Relaxed structures: B7N5P2

In B7N5P2, every B atom was replaced by Al or Ga. Each began in the structure of B7N5P2, and the atoms and the lattice relaxed within its symmetry.

Al7N5P2 (R3m), relaxed in PBEsol (VASP):
{"group": "R3m", "cell": {"a": 3.253, "c": 58.329}, "sites": [["Al", "3a", 0, 0, 0.1451], ["Al", "3a", 0, 0, 0.2904], ["Al", "3a", 0, 0, 0.4176], ["Al", "3a", 0, 0, 0.5814], ["Al", "3a", 0, 0, 0.7087], ["Al", "3a", 0, 0, 0.8538], ["Al", "3a", 0, 0, 0.9996], ["N", "3a", 0, 0, 0.2577], ["N", "3a", 0, 0, 0.3852], ["N", "3a", 0, 0, 0.6762], ["N", "3a", 0, 0, 0.8213], ["N", "3a", 0, 0, 0.967], ["P", "3a", 0, 0, 0.1049], ["P", "3a", 0, 0, 0.5411]]}

Ga7N5P2 (R3m), relaxed in PBEsol (VASP):
{"group": "R3m", "cell": {"a": 3.35, "c": 58.711}, "sites": [["Ga", "3a", 0, 0, 0.1448], ["Ga", "3a", 0, 0, 0.2899], ["Ga", "3a", 0, 0, 0.4195], ["Ga", "3a", 0, 0, 0.5799], ["Ga", "3a", 0, 0, 0.7097], ["Ga", "3a", 0, 0, 0.8546], ["Ga", "3a", 0, 0, 0.9997], ["N", "3a", 0, 0, 0.2565], ["N", "3a", 0, 0, 0.3865], ["N", "3a", 0, 0, 0.6765], ["N", "3a", 0, 0, 0.8214], ["N", "3a", 0, 0, 0.9665], ["P", "3a", 0, 0, 0.1048], ["P", "3a", 0, 0, 0.5398]]}
